Relaxed structures: RuAl

One point defect at a time was put into RuAl: Al vacancy; Ru vacancy. The perfect cell has 32 atoms. Its lattice was held, and the atoms relaxed.

A neutral Al vacancy in RuAl (Pm-3m), 32-atom cell, relaxed in r2SCAN:
{"group": "Fm-3m", "cell": {"a": 11.927}, "sites": [["Al", "4b", 0, 0, 0.5], ["Al", "8c", 0.25, 0.25, 0.25], ["Al", "24d", 0, 0.25, 0.25], ["Al", "24e", 0, 0, 0.2533], ["Ru", "32f", 0.1214, 0.1214, 0.1214], ["Ru", "32f", 0.1258, 0.1258, 0.3742]]}

A neutral Al vacancy in RuAl (Pm-3m), 32-atom cell, relaxed in r2SCAN+SOC:
{"group": "Fm-3m", "cell": {"a": 11.927}, "sites": [["Al", "4b", 0, 0, 0.5], ["Al", "8c", 0.25, 0.25, 0.25], ["Al", "24d", 0, 0.25, 0.25], ["Al", "24e", 0, 0, 0.2534], ["Ru", "32f", 0.1213, 0.1213, 0.1213], ["Ru", "32f", 0.1258, 0.1258, 0.3742]]}

A neutral Ru vacancy in RuAl (Pm-3m), 32-atom cell, relaxed in r2SCAN:
{"group": "Fm-3m", "cell": {"a": 11.927}, "sites": [["Al", "32f", 0.1249, 0.1249, 0.1249], ["Al", "32f", 0.126, 0.126, 0.374], ["Ru", "4a", 0, 0, 0], ["Ru", "8c", 0.25, 0.25, 0.25], ["Ru", "24d", 0, 0.25, 0.25], ["Ru", "24e", 0, 0, 0.2517]]}

A neutral Ru vacancy in RuAl (Pm-3m), 32-atom cell, relaxed in r2SCAN+SOC:
{"group": "Fm-3m", "cell": {"a": 11.927}, "sites": [["Al", "32f", 0.1249, 0.1249, 0.1249], ["Al", "32f", 0.126, 0.126, 0.374], ["Ru", "4a", 0, 0, 0], ["Ru", "8c", 0.25, 0.25, 0.25], ["Ru", "24d", 0, 0.25, 0.25], ["Ru", "24e", 0, 0, 0.2517]]}
